Relaxed structures: Ge3C5

Hydrostatic pressure was applied to Ge3C5. The atoms and the lattice relaxed at each pressure.

Ge3C5 (Cm), at 1.5 GPa, relaxed in rev-vdW-DF2 (VASP):
{"group": "Cm", "cell": {"a": 11.928, "b": 3.109, "c": 5.361, "beta": 94.98}, "sites": [["C", "2a", 0.0945, 0, 0.5531], ["C", "2a", 0.1237, 0.5, 0.4162], ["C", "2a", 0.1364, 0.5, 0.1636], ["C", "2a", 0.3547, 0, 0.8461], ["C", "2a", 0.3664, 0, 0.5973], ["Ge", "2a", 0.1038, 0, 0.9483], ["Ge", "2a", 0.4004, 0.5, 0.0236], ["Ge", "2a", 0.4203, 0.5, 0.4518]]}

Ge3C5 (Cm), at 3 GPa, relaxed in rev-vdW-DF2 (VASP):
{"group": "Cm", "cell": {"a": 11.729, "b": 3.098, "c": 5.348, "beta": 95.18}, "sites": [["C", "2a", 0.0957, 0, 0.5537], ["C", "2a", 0.1254, 0.5, 0.4178], ["C", "2a", 0.1384, 0.5, 0.1647], ["C", "2a", 0.3518, 0, 0.8453], ["C", "2a", 0.3641, 0, 0.5962], ["Ge", "2a", 0.1059, 0, 0.9483], ["Ge", "2a", 0.3995, 0.5, 0.0228], ["Ge", "2a", 0.4192, 0.5, 0.4511]]}

Ge3C5 (Cm), at 6 GPa, relaxed in rev-vdW-DF2 (VASP):
{"group": "Cm", "cell": {"a": 11.445, "b": 3.08, "c": 5.322, "beta": 95.55}, "sites": [["C", "2a", 0.0971, 0, 0.5551], ["C", "2a", 0.1276, 0.5, 0.4207], ["C", "2a", 0.1413, 0.5, 0.1669], ["C", "2a", 0.3474, 0, 0.8438], ["C", "2a", 0.3611, 0, 0.5941], ["Ge", "2a", 0.1092, 0, 0.9486], ["Ge", "2a", 0.3985, 0.5, 0.0212], ["Ge", "2a", 0.4177, 0.5, 0.4496]]}
